Trigonal InAl2 from first principles

InAl2 was built from InGa2 (R-3m) by replacing Ga by Al.

Our DFT code relaxed the cell in r2SCAN, with our DFT code's soft PAW datasets, plane waves to 500 eV, Gaussian smearing of 0.1 eV. A copy was also relaxed with the hybrid HSE06 (our DFT code).

Computing times, on virtual CPUs of a shared AMD EPYC server
Method | k-points | One run
r2SCAN (our DFT code) | 10×10×10 | 20 s on 1 CPU
r2SCAN+SOC (our DFT code) | 10×10×10 | 40 s on 1 CPU
OFR2 (VASP) | 10×10×10 | not given
HSE06 (our DFT code) | 8×8×8 | 31 s on 2 CPUs
HSE12s (our DFT code) | 8×8×8 | 29 s on 2 CPUs
RPA@r2SCAN (VASP) | n/a | not given
One run is the wall time to compute the 3-atom cell from scratch, at fixed geometry with those k-points, plus any analysis of its bands, orbitals and charges, which differs between methods. The RPA's time for a cell covers about twenty starts of its program, on the primitive cell and several k-meshes, which count as one run.

The plasma energy is the unscreened one, from the bands' slopes on the Fermi surface, which was sampled on a fine grid of its own, and not on the k-mesh. It is not the plasmon's energy, which is shifted by transitions between bands. Among metals that have been measured, Drude fits to optical data mostly come within 10% of such values for simple and noble metals. They are up to about 40% lower for transition metals and their compounds, and lower still for strongly correlated ones. The mean over directions is a root mean square. The product ρλ of resistivity and mean free path follows from the Fermi surface alone, which was sampled on a fine grid of its own, and not on the k-mesh. It assumes one mean free path λ for all electrons, and gives neither ρ nor λ by itself. The smaller it is, the less resistivity a thin film's or wire's surfaces add. As a guide to real films it is rough: among metals that have been measured, fits to resistivity against thickness match it for some, and are larger for most, at times tenfold. The mean over directions is a harmonic one, and can be far from the value in any one direction: here the values in the basal plane and along c differ by a factor of up to 1.7. HSE06 tends to make a metal's bands too wide and its moments too large, so a GGA is often nearer to measurement.

The crystal is trigonal (R-3m). Its primitive cell in fractional coordinates:
a, b, c = 5.004, 5.004, 5.004 Å; α, β, γ = 50.79°, 50.79°, 50.79°
Al 0.214 0.214 0.214
Al 0.786 0.786 0.786
In 0 0 0

At 0 K, PBEsol in our DFT code finds an imaginary vibration in a supercell of 192 atoms, which may only come from too few k-points, though PBEsol in the program GPAW finds no imaginary vibration at the zone centre. In r2SCAN it is unstable against its elements. The RPA's numerical error is about 5 meV per atom in a crystal with a clear gap and 15 in one without, or at times three times that, so it doesn't resolve smaller differences. In RPA@r2SCAN (VASP), at the r2SCAN geometry, this crystal's formation energy from the elements is 0.254 eV/atom.

Formation energy (eV/atom): r2SCAN gives 0.260, HSE06 gives 0.265
Volume per atom (Å³): r2SCAN gives 23.12, HSE06 gives 23.31
Drude plasma energy (mean over directions), in eV: r2SCAN gives 7.72
Resistivity times mean free path, ρλ (mean over directions), in 10⁻¹⁶ Ω m²: r2SCAN gives 10.9

It has no band gap in r2SCAN. It has none in HSE06 or HSE12s either.